Relaxed structures: TiAl3

In TiAl3, every Al atom was replaced by Ag or Pt. Each began in the structure of TiAl3, and the atoms and the lattice relaxed within its symmetry.

TiAg3 (Pm-3m), spin-polarized, relaxed in PBEsol (VASP):
{"group": "Pm-3m", "cell": {"a": 4.08}, "sites": [["Ag", "3c", 0, 0.5, 0.5], ["Ti", "1a", 0, 0, 0]]}

TiPt3 (Pm-3m), held on the lattice of TiAl3, relaxed in PBEsol (VASP):
{"group": "Pm-3m", "cell": {"a": 3.949}, "sites": [["Pt", "3c", 0, 0.5, 0.5], ["Ti", "1a", 0, 0, 0]]}
